Crystal record: Cs2InBiBrCl5 (I4mm)

Cs2InBiBrCl5 was modelled from Cs2InBiCl6 (Fm-3m) by replacing 16.7% of the Cl by Br in an ordered pattern.

We optimised the atoms and lattice with plane-wave PBE in Quantum ESPRESSO, keeping the symmetry. We then ran the hybrid HSE06 (VASP) on the result. For comparison we relaxed it with the machine-learned potential PET-OMat-S.

Computing times, on virtual CPUs of a shared server
Method | k-points | One run
PBE (Quantum ESPRESSO) | 4×4×4 | 3.1 min on 6 CPUs
HSE06 (VASP) | 2×2×2 | not given
PET-OMat-S | n/a | under 1 s on 1 CPU
One run is the wall time to compute the 10-atom cell from scratch, at fixed geometry with those k-points, plus any analysis of its bands, orbitals and charges, which differs between methods.

A machine-learned potential finds that this structure, once disturbed, distorts and gains at least 9 meV per atom. Spin-orbit coupling is left out of the properties listed below, though the crystal holds Bi. The formation energy's elemental references include the Br2 molecule.

The crystal is tetragonal (I4mm). Its primitive cell in extended XYZ format, in Å:
10
Lattice="0 5.7456 5.7456 5.922 0 5.7456 5.922 5.7456 0" pbc="T T T"
Br 2.806 5.746 5.746
Cl 5.747 5.746 2.737
Cl 9.005 5.746 5.746
Cl 5.747 2.737 5.746
Cl 5.747 8.754 5.746
Cl 5.747 5.746 8.754
In 6.01 5.746 5.746
Cs 9.249 8.618 8.618
Cs 3.327 2.873 2.873
Bi 11.756 5.746 5.746

Cs has 2 Br at 4.10 and 6 Cl at 3.76 to 4.07 Å; In has 1 Br at 3.20 and 5 Cl at 3.00 to 3.02 Å; Bi has 1 Br at 2.89 and 5 Cl at 2.74 to 2.75 Å.

Band gap (eV): PBE gives 1.41, HSE06 gives 1.90
Formation energy (eV/atom): PBE gives −1.438, PET-OMat-S gives −1.547
Volume per atom (Å³): PBE gives 39.10, PET-OMat-S gives 39.36

In PBE the gap is nearly direct; the valence edge is mainly In s and Cl p; the conduction edge is mainly Bi p and In p. Local-orbital PBE+SOC in the program SIESTA disagrees on the band gap, giving 0.54 eV.

At 0 K, PET-OMat-S finds a vibration that is very soft or unstable.